Computed properties of NiPd (P4/mmm)

NiPd was modelled from Ni (Fm-3m) by making a 1 + 1 superlattice of Ni and Pd (001) planes.

Structure relaxed by PBEsol in the program VASP. Also run on that structure: r2SCAN (GPAW). Relaxed separately: the machine-learned potential PET-OMat-S.

Computing times, on virtual CPUs of a shared server
Method | k-points | One run
PBEsol (VASP) | 15×15×11 | not given
r2SCAN (GPAW) | 15×15×11 | 3.4 min on 6 CPUs
PET-OMat-S | n/a | under 1 s on 1 CPU
One run is the wall time to compute the 2-atom cell from scratch, at fixed geometry with those k-points, plus any analysis of its bands, orbitals and charges, which differs between methods.

The plasma energy is the unscreened one, from the bands' slopes on the Fermi surface, which was sampled on a fine grid of its own, and not on the k-mesh. It is not the plasmon's energy, which is shifted by transitions between bands. Among metals that have been measured, Drude fits to optical data mostly come within 10% of such values for simple and noble metals. They are up to about 40% lower for transition metals and their compounds, and lower still for strongly correlated ones. The mean over directions is a root mean square. Bulk NiPd (1 + 1 superlattice) was computed with parallel spins. At its relaxed geometry under PBEsol, the lower of two antiparallel starts ends about 60 meV per magnetic atom higher, and no other order was tried.

{"space_group": "P4/mmm (No. 123)", "abc_angstrom": [2.663, 2.663, 3.553], "angles": [90, 90, 90], "sites": [["Pd", "1a", 0, 0, 0], ["Ni", "1d", 0.5, 0.5, 0.5]]}

At 0 K, PBEsol finds no imaginary vibration at the zone centre. In PBEsol it is unstable against its elements.

Method | Formation energy (eV/atom) | Spin moment per atom (μB) | Volume per atom (Å³) | Drude plasma energy (mean over directions), in eV
PBEsol | 0.037 | 0.54 | 12.60 | 7.08
PET-OMat-S | 0.023 | n/a | 13.17 | n/a
r2SCAN | n/a | 0.60 | n/a | n/a

It has no band gap in PBEsol, and the states at the Fermi level are mainly Ni d and Pd d.

A sample of this composition has been made, with a cell that fits Fm-3m (quoted by Loria et al., 2018).